NaLi2LaSb2 (P-3m1)

The starting structure is a calculated one, made by putting other elements into a structure from the Materials Project or the Crystallography Open Database and relaxing it with the learned potential PET-OMat.

The geometry is from r2SCAN (VASP, 520 eV cutoff) under symmetry constraints. Values from PBEsol (VASP) follow a separate relaxation.

Computing times, on virtual CPUs of a shared Intel Xeon server
Method | k-points | One run
r2SCAN (VASP) | 7×7×4 | not given
PBEsol (VASP) | 7×7×4 | not given
rSCAN (VASP) | 7×7×4 | not given
TASK (GPAW) | 7×7×4 | 9.7 min on 2 CPUs
HSE06 (VASP) | 4×4×2 | not given
sX-LDA (VASP) | 4×4×2 | not given
One run is the wall time to compute the 6-atom cell from scratch, at fixed geometry with those k-points, plus any analysis of its bands, orbitals and charges, which differs between methods.

Spin-orbit coupling is left out of the properties listed below, though the crystal holds Sb. For the thermal conductivity, force constants were fitted to randomly displaced supercells, with k-meshes of their own, for the phonons' Boltzmann equation with three-phonon, four-phonon and isotope scattering. The crystal is perfect, ordered and at its 0 K volume, and conduction and scattering by electrons are left out. With r2SCAN or PBEsol, half of about 90 measured crystals came within a fifth and nine in ten within a factor of 2, not counting the softest and most anharmonic, for which no value is given. Where no program gave Born charges under r2SCAN, PBEsol's were used, which in eleven tests changed a value by up to 4%. A random alloy can conduct several times less than an ordered one, and tens of times less if its masses differ widely. A learned potential lacks long-range dipole forces, and is typically 10 to 25% from DFT.

Trigonal, P-3m1 (No. 164), with a = 4.726 Å, c = 7.637 Å
Li 2d (1/3, 2/3, 0.154)
Na 1a (0, 0, 0)
Sb 2d (2/3, 1/3, 0.249)
La 1b (0, 0, 1/2)

Property | r2SCAN | PBEsol
Band gap (eV) | 0.57 | 0.24
Formation energy (eV/atom) | −1.019 | −0.839
Volume per atom (Å³) | 24.62 | 23.84
Mean lattice thermal conductivity at 300 K (W/(m K)) | 3.77 | 3.90

In r2SCAN the gap is indirect; the valence edge is mainly Sb p and La f; the conduction edge is mainly La d. TASK in the program GPAW disagrees on the band gap, giving 1.15 eV. The machine-learned potential PET-OMat-S disagrees on the mean lattice thermal conductivity at 300 K, giving 2.76 W/(m K).

At 0 K, PBEsol finds no imaginary vibration at the zone centre.